Relaxed structures: Al4PAsSb2

In Al4PAsSb2, every As atom was replaced by N or Bi. Each began in the structure of Al4PAsSb2, and the atoms and the lattice relaxed within its symmetry.

Al4PAsSb2 (P-4m2), relaxed in LDA (VASP):
{"group": "P-4m2", "cell": {"a": 4.123, "c": 11.684}, "sites": [["Al", "2g", 0, 0.5, 0.3825], ["Al", "2g", 0, 0.5, 0.8914], ["As", "1c", 0.5, 0.5, 0.5], ["P", "1b", 0.5, 0.5, 0], ["Sb", "2e", 0, 0, 0.2456]]}

Al4PAsSb2 (P-4m2), relaxed in r2SCAN-L (VASP):
{"group": "P-4m2", "cell": {"a": 4.143, "c": 11.745}, "sites": [["Al", "2g", 0, 0.5, 0.3821], ["Al", "2g", 0, 0.5, 0.8916], ["As", "1c", 0.5, 0.5, 0.5], ["P", "1b", 0.5, 0.5, 0], ["Sb", "2e", 0, 0, 0.2453]]}

Al4PAsSb2 (P-4m2), relaxed in r2SCAN0 (VASP):
{"group": "P-4m2", "cell": {"a": 4.125, "c": 11.726}, "sites": [["Al", "2g", 0, 0.5, 0.3826], ["Al", "2g", 0, 0.5, 0.8907], ["As", "1c", 0.5, 0.5, 0.5], ["P", "1b", 0.5, 0.5, 0], ["Sb", "2e", 0, 0, 0.246]]}

Al4PNSb2 (P-4m2), relaxed in PBEsol (our DFT code):
{"group": "P-4m2", "cell": {"a": 3.92, "c": 10.784}, "sites": [["Al", "2g", 0, 0.5, 0.4393], ["Al", "2g", 0, 0.5, 0.8748], ["N", "1c", 0.5, 0.5, 0.5], ["P", "1b", 0.5, 0.5, 0], ["Sb", "2e", 0, 0, 0.2806]]}

Al4PNSb2 (P-4m2), relaxed in HSE06 (our DFT code):
{"group": "P-4m2", "cell": {"a": 3.922, "c": 10.835}, "sites": [["Al", "2g", 0, 0.5, 0.4355], ["Al", "2g", 0, 0.5, 0.875], ["N", "1c", 0.5, 0.5, 0.5], ["P", "1b", 0.5, 0.5, 0], ["Sb", "2e", 0, 0, 0.279]]}

Al4PNSb2 (P-4m2), relaxed in LDA (CP2K):
{"group": "P-4m2", "cell": {"a": 3.885, "c": 10.76}, "sites": [["Al", "2g", 0, 0.5, 0.4349], ["Al", "2g", 0, 0.5, 0.8751], ["N", "1c", 0.5, 0.5, 0.5], ["P", "1b", 0.5, 0.5, 0], ["Sb", "2e", 0, 0, 0.2784]]}

Al4PBiSb2 (P-4m2), relaxed in PBEsol (our DFT code):
{"group": "P-4m2", "cell": {"a": 4.265, "c": 12.019}, "sites": [["Al", "2g", 0, 0.5, 0.3621], ["Al", "2g", 0, 0.5, 0.8979], ["Bi", "1c", 0.5, 0.5, 0.5], ["P", "1b", 0.5, 0.5, 0], ["Sb", "2e", 0, 0, 0.2322]]}

Al4PBiSb2 (P-4m2), relaxed in LDA (VASP):
{"group": "P-4m2", "cell": {"a": 4.243, "c": 11.957}, "sites": [["Al", "2g", 0, 0.5, 0.3627], ["Al", "2g", 0, 0.5, 0.8978], ["Bi", "1c", 0.5, 0.5, 0.5], ["P", "1b", 0.5, 0.5, 0], ["Sb", "2e", 0, 0, 0.2324]]}

Al4PBiSb2 (P-4m2), relaxed in r2SCAN-L (VASP):
{"group": "P-4m2", "cell": {"a": 4.262, "c": 12.08}, "sites": [["Al", "2g", 0, 0.5, 0.3624], ["Al", "2g", 0, 0.5, 0.8972], ["Bi", "1c", 0.5, 0.5, 0.5], ["P", "1b", 0.5, 0.5, 0], ["Sb", "2e", 0, 0, 0.2325]]}

Al4PBiSb2 (P-4m2), relaxed in HSE06 (our DFT code):
{"group": "P-4m2", "cell": {"a": 4.268, "c": 12.055}, "sites": [["Al", "2g", 0, 0.5, 0.3628], ["Al", "2g", 0, 0.5, 0.897], ["Bi", "1c", 0.5, 0.5, 0.5], ["P", "1b", 0.5, 0.5, 0], ["Sb", "2e", 0, 0, 0.2329]]}

Al4PBiSb2 (P-4m2), relaxed in r2SCAN0 (VASP):
{"group": "P-4m2", "cell": {"a": 4.243, "c": 12.033}, "sites": [["Al", "2g", 0, 0.5, 0.3632], ["Al", "2g", 0, 0.5, 0.8969], ["Bi", "1c", 0.5, 0.5, 0.5], ["P", "1b", 0.5, 0.5, 0], ["Sb", "2e", 0, 0, 0.2333]]}
